Relaxed structures: ScZrTe

In ScZrTe, every Sc atom was replaced by Y or In. Each began in the structure of ScZrTe, and the atoms and the lattice relaxed within its symmetry.

ScZrTe (P4/nmm), relaxed in mBEEF (VASP):
{"group": "P4/nmm", "origin": 2, "cell": {"a": 4.108, "c": 8.0}, "sites": [["Sc", "2c", 0.25, 0.25, 0.6376], ["Te", "2c", 0.25, 0.25, 0.2723], ["Zr", "2a", 0.25, 0.75, 0]]}

ScZrTe (P4/nmm), relaxed in r2SCAN+SOC (our DFT code):
{"group": "P4/nmm", "origin": 2, "cell": {"a": 4.119, "c": 8.06}, "sites": [["Sc", "2c", 0.25, 0.25, 0.6371], ["Te", "2c", 0.25, 0.25, 0.2749], ["Zr", "2a", 0.25, 0.75, 0]]}

YZrTe (P4/nmm), relaxed in PBEsol (our DFT code):
{"group": "P4/nmm", "origin": 2, "cell": {"a": 4.177, "c": 8.271}, "sites": [["Te", "2c", 0.25, 0.25, 0.2594], ["Y", "2c", 0.25, 0.25, 0.6377], ["Zr", "2a", 0.25, 0.75, 0]]}

YZrTe (P4/nmm), relaxed in mBEEF (VASP):
{"group": "P4/nmm", "origin": 2, "cell": {"a": 4.208, "c": 8.384}, "sites": [["Te", "2c", 0.25, 0.25, 0.2556], ["Y", "2c", 0.25, 0.25, 0.6355], ["Zr", "2a", 0.25, 0.75, 0]]}

YZrTe (P4/nmm), relaxed in r2SCAN+SOC (our DFT code):
{"group": "P4/nmm", "origin": 2, "cell": {"a": 4.221, "c": 8.429}, "sites": [["Te", "2c", 0.25, 0.25, 0.2581], ["Y", "2c", 0.25, 0.25, 0.6349], ["Zr", "2a", 0.25, 0.75, 0]]}

InZrTe (P4/nmm), unstable to distortion according to a learned potential, relaxed in PBEsol (our DFT code):
{"group": "P4/nmm", "origin": 2, "cell": {"a": 4.307, "c": 9.16}, "sites": [["In", "2c", 0.25, 0.25, 0.6627], ["Te", "2c", 0.25, 0.25, 0.223], ["Zr", "2a", 0.25, 0.75, 0]]}

InZrTe (P4/nmm), unstable to distortion according to a learned potential, relaxed in mBEEF (VASP):
{"group": "P4/nmm", "origin": 2, "cell": {"a": 4.355, "c": 9.496}, "sites": [["In", "2c", 0.25, 0.25, 0.6776], ["Te", "2c", 0.25, 0.25, 0.2143], ["Zr", "2a", 0.25, 0.75, 0]]}

InZrTe (P4/nmm), unstable to distortion according to a learned potential, relaxed in r2SCAN+SOC (our DFT code):
{"group": "P4/nmm", "origin": 2, "cell": {"a": 4.371, "c": 9.478}, "sites": [["In", "2c", 0.25, 0.25, 0.6711], ["Te", "2c", 0.25, 0.25, 0.2167], ["Zr", "2a", 0.25, 0.75, 0]]}

YZrTe (P4/nmm), held on the lattice of ScZrTe, relaxed in r2SCAN (our DFT code):
{"group": "P4/nmm", "origin": 2, "cell": {"a": 4.119, "c": 8.059}, "sites": [["Te", "2c", 0.25, 0.25, 0.2622], ["Y", "2c", 0.25, 0.25, 0.637], ["Zr", "2a", 0.25, 0.75, 0]]}

YZrTe (P4/nmm), held on the lattice of ScZrTe, relaxed in PBEsol (our DFT code):
{"group": "P4/nmm", "origin": 2, "cell": {"a": 4.077, "c": 7.932}, "sites": [["Te", "2c", 0.25, 0.25, 0.2634], ["Y", "2c", 0.25, 0.25, 0.639], ["Zr", "2a", 0.25, 0.75, 0]]}

YZrTe (P4/nmm), held on the lattice of ScZrTe, relaxed in mBEEF (VASP):
{"group": "P4/nmm", "origin": 2, "cell": {"a": 4.108, "c": 8.001}, "sites": [["Te", "2c", 0.25, 0.25, 0.2603], ["Y", "2c", 0.25, 0.25, 0.6376], ["Zr", "2a", 0.25, 0.75, 0]]}

YZrTe (P4/nmm), held on the lattice of ScZrTe, relaxed in r2SCAN+SOC (our DFT code):
{"group": "P4/nmm", "origin": 2, "cell": {"a": 4.119, "c": 8.06}, "sites": [["Te", "2c", 0.25, 0.25, 0.2621], ["Y", "2c", 0.25, 0.25, 0.637], ["Zr", "2a", 0.25, 0.75, 0]]}
